Relaxed structures: FeNi5

In FeNi5, every Ni atom was replaced by Co, Zn or Au. Each began in the structure of FeNi5, and the atoms and the lattice relaxed within its symmetry.

FeCo5 (Cmmm), spin-polarized, relaxed in PBEsol (VASP):
{"group": "Cmmm", "cell": {"a": 3.467, "b": 10.508, "c": 3.466}, "sites": [["Co", "2c", 0, 0.5, 0.5], ["Co", "4i", 0, 0.33, 0], ["Co", "4j", 0, 0.1692, 0.5], ["Fe", "2a", 0, 0, 0]]}

FeAu5 (Cmmm), spin-polarized, not the ground state, relaxed in PBEsol (VASP):
{"group": "Cmmm", "cell": {"a": 4.038, "b": 12.279, "c": 3.941}, "sites": [["Au", "2c", 0, 0.5, 0.5], ["Au", "4i", 0, 0.3375, 0], ["Au", "4j", 0, 0.1619, 0.5], ["Fe", "2a", 0, 0, 0]]}

FeZn5 (Cmmm), held on the lattice of FeNi5, spin-polarized, relaxed in PBEsol (VASP):
{"group": "Cmmm", "cell": {"a": 3.48, "b": 10.382, "c": 3.491}, "sites": [["Fe", "2a", 0, 0, 0], ["Zn", "2c", 0, 0.5, 0.5], ["Zn", "4i", 0, 0.3335, 0], ["Zn", "4j", 0, 0.1639, 0.5]]}
